BaEuSn2O6 (P4/mmm)

BaEuSn2O6 was modelled from BaEuTi2O6 (P4/mmm; itself made from EuTiO3 by substitution) by replacing Ti by Sn.

Method
VASP relaxed the cell in PBEsol, with PBE PAW potentials (O, Sn_d, Ba_sv, Eu), a 520 eV cutoff, Gaussian smearing of 0.1 eV. A copy was also relaxed with the machine-learned potential PET-OMat-S.

Computing times, on virtual CPUs of a shared server
Method | k-points | One run
PBEsol (VASP) | 6×6×9 | 2.2 min on 16 CPUs
PET-OMat-S | n/a | under 1 s on 1 CPU
One run is the wall time to compute the 10-atom cell from scratch, at fixed geometry with those k-points, plus any analysis of its bands, orbitals and charges, which differs between methods.

A machine-learned potential finds that this structure, once disturbed, distorts and gains at least 25 meV per atom. PBEsol often misses the gap of magnetic compounds like this one. PBEsol: Without U the 4f levels lie too near the Fermi level. The spins were started parallel, and another order may lie lower.

Properties
Property | Method and value
Formation energy (eV/atom) | PBEsol gives −2.292
Spin moment per atom (μB) | PBEsol gives 0.68
Volume per atom (Å³) | PBEsol gives 13.90, PET-OMat-S gives 14.34

It has no band gap in PBEsol, and the states at the Fermi level are mainly Eu f.

Stability
At 0 K, PET-OMat-S finds it unstable, with imaginary vibration at the zone centre (down to 109i cm⁻¹).

Structure
The crystal is tetragonal (P4/mmm). Its primitive cell in JSON:
{"lattice_angstrom": [[5.82, 0.0, 0.0], [0.0, 5.82, 0.0], [0.0, 0.0, 4.1024]], "species": ["O", "O", "O", "O", "O", "O", "Sn", "Sn", "Ba", "Eu"], "fractional": [[0.7421, 0.2579, 0.5], [0.2579, 0.2579, 0.5], [0.0, 0.5, 0.0], [0.2579, 0.7421, 0.5], [0.7421, 0.7421, 0.5], [0.5, 0.0, 0.0], [0.0, 0.5, 0.5], [0.5, 0.0, 0.5], [0.0, 0.0, 0.0], [0.5, 0.5, 0.0]]}